Relaxed structures: PbO

In PbO, one Pb atom in 16 (site 2 of 2) was replaced by Sb or Bi. All runs used one cell of 32 atoms, in which the atoms and the lattice relaxed.

PbO (P63mc), relaxed in LDA (VASP):
{"group": "P6_3mc", "cell": {"a": 3.945, "c": 11.813}, "sites": [["O", "2a", 0, 0, 0.1814], ["O", "2b", "1/3", "2/3", 0.0407], ["Pb", "2a", 0, 0, 0.49], ["Pb", "2b", "1/3", "2/3", 0.2315]]}

PbO (P63mc), relaxed in r2SCAN+rVV10+SOC (our DFT code):
{"group": "P6_3mc", "cell": {"a": 3.975, "c": 12.202}, "sites": [["O", "2a", 0, 0, 0.3227], ["O", "2b", "1/3", "2/3", 0.4553], ["Pb", "2a", 0, 0, 0.0061], ["Pb", "2b", "1/3", "2/3", 0.2723]]}

Sb substituting for Pb (site 2 of 2) in PbO (P63mc), 1 in 16, relaxed in r2SCAN+rVV10 (our DFT code):
{"group": "P3m1", "cell": {"a": 7.934, "c": 12.117}, "sites": [["O", "1a", 0, 0, 0.0434], ["O", "1b", "1/3", "2/3", 0.1863], ["O", "1b", "1/3", "2/3", 0.6773], ["O", "1c", "2/3", "1/3", 0.5454], ["O", "3d", 0.1667, 0.3334, 0.5434], ["O", "3d", 0.2965, 0.1482, 0.1776], ["O", "3d", 0.3324, 0.1662, 0.6788], ["O", "3d", 0.506, 0.0121, 0.048], ["Pb", "1b", "1/3", "2/3", 0.4913], ["Pb", "1b", "1/3", "2/3", 0.9999], ["Pb", "1c", "2/3", "1/3", 0.7284], ["Pb", "3d", 0.1672, 0.3343, 0.7281], ["Pb", "3d", 0.3334, 0.1667, 0.4921], ["Pb", "3d", 0.3356, 0.1678, 0.9881], ["Pb", "3d", 0.5037, 0.0074, 0.2319], ["Sb", "1a", 0, 0, 0.2124]]}

Sb substituting for Pb (site 2 of 2) in PbO (P63mc), 1 in 16, relaxed in rVV10 (our DFT code):
{"group": "P3m1", "cell": {"a": 8.126, "c": 12.059}, "sites": [["O", "1a", 0, 0, 0.042], ["O", "1b", "1/3", "2/3", 0.1897], ["O", "1b", "1/3", "2/3", 0.6821], ["O", "1c", "2/3", "1/3", 0.5415], ["O", "3d", 0.1668, 0.3335, 0.5396], ["O", "3d", 0.2987, 0.1493, 0.182], ["O", "3d", 0.3325, 0.1662, 0.6832], ["O", "3d", 0.5051, 0.0102, 0.0432], ["Pb", "1b", "1/3", "2/3", 0.4901], ["Pb", "1b", "1/3", "2/3", 0.996], ["Pb", "1c", "2/3", "1/3", 0.73], ["Pb", "3d", 0.1671, 0.3342, 0.73], ["Pb", "3d", 0.3332, 0.1666, 0.4906], ["Pb", "3d", 0.3352, 0.1676, 0.9862], ["Pb", "3d", 0.5026, 0.0052, 0.2326], ["Sb", "1a", 0, 0, 0.2147]]}

Sb substituting for Pb (site 2 of 2) in PbO (P63mc), 1 in 16, relaxed in LDA (VASP):
{"group": "P3m1", "cell": {"a": 7.859, "c": 11.776}, "sites": [["O", "1a", 0, 0, 0.0426], ["O", "1b", "1/3", "2/3", 0.1898], ["O", "1b", "1/3", "2/3", 0.6805], ["O", "1c", "2/3", "1/3", 0.5424], ["O", "3d", 0.1668, 0.3335, 0.5408], ["O", "3d", 0.3002, 0.1501, 0.1806], ["O", "3d", 0.3328, 0.1664, 0.6817], ["O", "3d", 0.5049, 0.0098, 0.0444], ["Pb", "1b", "1/3", "2/3", 0.4879], ["Pb", "1b", "1/3", "2/3", 0.9957], ["Pb", "1c", "2/3", "1/3", 0.732], ["Pb", "3d", 0.1672, 0.3344, 0.7319], ["Pb", "3d", 0.3334, 0.1667, 0.4886], ["Pb", "3d", 0.3352, 0.1676, 0.9845], ["Pb", "3d", 0.5035, 0.007, 0.2347], ["Sb", "1a", 0, 0, 0.2164]]}

Sb substituting for Pb (site 2 of 2) in PbO (P63mc), 1 in 16, relaxed in r2SCAN+rVV10+SOC (our DFT code):
{"group": "P3m1", "cell": {"a": 7.924, "c": 12.133}, "sites": [["O", "1a", 0, 0, 0.0429], ["O", "1b", "1/3", "2/3", 0.1862], ["O", "1b", "1/3", "2/3", 0.6765], ["O", "1c", "2/3", "1/3", 0.5457], ["O", "3d", 0.1668, 0.3335, 0.5442], ["O", "3d", 0.2961, 0.1481, 0.1765], ["O", "3d", 0.3324, 0.1662, 0.6778], ["O", "3d", 0.5062, 0.0123, 0.049], ["Pb", "1b", "1/3", "2/3", 0.0008], ["Pb", "1b", "1/3", "2/3", 0.4915], ["Pb", "1c", "2/3", "1/3", 0.7281], ["Pb", "3d", 0.1671, 0.3343, 0.7281], ["Pb", "3d", 0.3333, 0.1666, 0.4922], ["Pb", "3d", 0.336, 0.168, 0.9883], ["Pb", "3d", 0.5041, 0.0082, 0.2323], ["Sb", "1a", 0, 0, 0.2119]]}

Bi substituting for Pb (site 2 of 2) in PbO (P63mc), 1 in 16, relaxed in r2SCAN+rVV10 (our DFT code):
{"group": "P3m1", "cell": {"a": 7.966, "c": 12.097}, "sites": [["Bi", "1a", 0, 0, 0.2187], ["O", "1a", 0, 0, 0.0412], ["O", "1b", "1/3", "2/3", 0.1837], ["O", "1b", "1/3", "2/3", 0.6792], ["O", "1c", "2/3", "1/3", 0.5434], ["O", "3d", 0.167, 0.334, 0.5439], ["O", "3d", 0.3134, 0.1567, 0.1787], ["O", "3d", 0.3334, 0.1667, 0.6786], ["O", "3d", 0.5037, 0.0074, 0.0464], ["Pb", "1b", "1/3", "2/3", 0.4927], ["Pb", "1b", "1/3", "2/3", 0.9966], ["Pb", "1c", "2/3", "1/3", 0.7279], ["Pb", "3d", 0.1669, 0.3338, 0.7285], ["Pb", "3d", 0.3329, 0.1664, 0.4928], ["Pb", "3d", 0.3373, 0.1686, 0.9886], ["Pb", "3d", 0.5013, 0.0027, 0.231]]}

Bi substituting for Pb (site 2 of 2) in PbO (P63mc), 1 in 16, relaxed in rVV10 (our DFT code):
{"group": "P3m1", "cell": {"a": 8.156, "c": 12.039}, "sites": [["Bi", "1a", 0, 0, 0.2202], ["O", "1a", 0, 0, 0.0376], ["O", "1b", "1/3", "2/3", 0.1879], ["O", "1b", "1/3", "2/3", 0.684], ["O", "1c", "2/3", "1/3", 0.5396], ["O", "3d", 0.1669, 0.3339, 0.54], ["O", "3d", 0.3142, 0.1571, 0.1829], ["O", "3d", 0.3331, 0.1666, 0.6831], ["O", "3d", 0.5031, 0.0063, 0.0421], ["Pb", "1b", "1/3", "2/3", 0.4915], ["Pb", "1b", "1/3", "2/3", 0.9942], ["Pb", "1c", "2/3", "1/3", 0.7294], ["Pb", "3d", 0.1669, 0.3337, 0.7304], ["Pb", "3d", 0.3327, 0.1663, 0.4912], ["Pb", "3d", 0.3372, 0.1686, 0.9864], ["Pb", "3d", 0.501, 0.0019, 0.2321]]}

Bi substituting for Pb (site 2 of 2) in PbO (P63mc), 1 in 16, relaxed in LDA (VASP):
{"group": "P3m1", "cell": {"a": 7.89, "c": 11.758}, "sites": [["Bi", "1a", 0, 0, 0.2229], ["O", "1a", 0, 0, 0.0384], ["O", "1b", "1/3", "2/3", 0.1868], ["O", "1b", "1/3", "2/3", 0.6828], ["O", "1c", "2/3", "1/3", 0.54], ["O", "3d", 0.1669, 0.3338, 0.5414], ["O", "3d", 0.3173, 0.1587, 0.1814], ["O", "3d", 0.3334, 0.1667, 0.6816], ["O", "3d", 0.5027, 0.0054, 0.043], ["Pb", "1b", "1/3", "2/3", 0.4898], ["Pb", "1b", "1/3", "2/3", 0.9927], ["Pb", "1c", "2/3", "1/3", 0.7311], ["Pb", "3d", 0.1668, 0.3335, 0.7324], ["Pb", "3d", 0.3325, 0.1662, 0.4893], ["Pb", "3d", 0.3371, 0.1685, 0.9849], ["Pb", "3d", 0.5011, 0.0023, 0.234]]}

Bi substituting for Pb (site 2 of 2) in PbO (P63mc), 1 in 16, relaxed in r2SCAN+rVV10+SOC (our DFT code):
{"group": "P3m1", "cell": {"a": 7.951, "c": 12.134}, "sites": [["Bi", "1a", 0, 0, 0.2198], ["O", "1a", 0, 0, 0.0428], ["O", "1b", "1/3", "2/3", 0.1821], ["O", "1b", "1/3", "2/3", 0.6778], ["O", "1c", "2/3", "1/3", 0.5438], ["O", "3d", 0.1669, 0.3338, 0.5446], ["O", "3d", 0.3148, 0.1574, 0.1779], ["O", "3d", 0.3337, 0.1669, 0.6773], ["O", "3d", 0.5036, 0.0072, 0.0474], ["Pb", "1b", "1/3", "2/3", 0.4928], ["Pb", "1b", "1/3", "2/3", 0.9963], ["Pb", "1c", "2/3", "1/3", 0.7275], ["Pb", "3d", 0.1669, 0.3338, 0.7281], ["Pb", "3d", 0.333, 0.1665, 0.4929], ["Pb", "3d", 0.337, 0.1685, 0.9895], ["Pb", "3d", 0.5009, 0.0018, 0.2309]]}
